Trigonal Rh3PO7 from first principles

Rh3PO7 was built from Co3PO7 (R3m) by replacing Co by Rh.

Method
Structure relaxed by PBEsol in the program VASP. Relaxed separately: the machine-learned potential SevenNet-0.

Computing times, on virtual CPUs of a shared Intel Xeon server
Method | k-points | One run
PBEsol (VASP) | 7×7×7 | not given
r2SCAN (GPAW) | 7×7×7 | 4.1 min on 8 CPUs
TM (VASP) | 7×7×7 | not given
SevenNet-0 | n/a | under 1 s on 1 CPU
PBEsol+DMFT (w2dynamics) | 8×8×8 | not given
One run is the wall time to compute the 11-atom cell from scratch, at fixed geometry with those k-points, plus any analysis of its bands, orbitals and charges, which differs between methods. DMFT's k-points and times are for primitive cells, which can have fewer atoms, and one run covers its bands and all the iterations of its loop.

A machine-learned potential finds that this structure, once disturbed, distorts and gains at least 83 meV per atom. The formation energy's elemental references include orthorhombic P. The density of states is a broadened average over interpolated bands, and can be 20% or more from the value at the Fermi level itself. A review of the runs doubts the density of states, as the average over energy may be far from the value at the Fermi level itself, and can even change the other way.

Structure
The crystal is trigonal (R3m). Its primitive cell in POSCAR format:
Rh3PO7
1.0
4.1383 2.3892 2.2769
-4.1383 2.3892 2.2769
0 -4.7785 2.2769
O P Rh
7 1 3
Direct
0.827 0.827 0.827
0.9925 0.3669 0.9925
0.9925 0.9925 0.3669
0.3669 0.9925 0.9925
0.4326 0.7448 0.4326
0.4326 0.4326 0.7448
0.7448 0.4326 0.4326
0.5832 0.5832 0.5832
0.1275 0.7473 0.1275
0.1275 0.1275 0.7473
0.7473 0.1275 0.1275

Properties
Formation energy (eV/atom): PBEsol gives −0.957
Volume per atom (Å³): PBEsol gives 12.28, SevenNet-0 gives 12.37
Bulk modulus (GPa): SevenNet-0 gives 155
Density of states within 0.4 eV of E_F (states/eV per atom): PBEsol gives 0.52

It has no band gap in PBEsol, and the states at the Fermi level are mainly Rh d. In GPAW, PBEsol gives a formation energy of −0.850 eV/atom. The hybrid HSE06 in the program VASP has no result, as it failed a test of convergence. Dynamical mean-field theory (PBEsol+DMFT in w2dynamics; U = 4.5 eV and J = 0.67 eV on Rh d; a static U of 8 eV on O p and 2 eV on P p) describes the paramagnet at 600 K. Such results depend on U and J, and some true Mott insulators stay metals. The paramagnet is a Fermi liquid. It has a mass enhancement of 1.7 and no large unscreened d moment.

Stability
At 0 K, SevenNet-0 finds it unstable, with imaginary vibration at the zone centre (down to 56i cm⁻¹).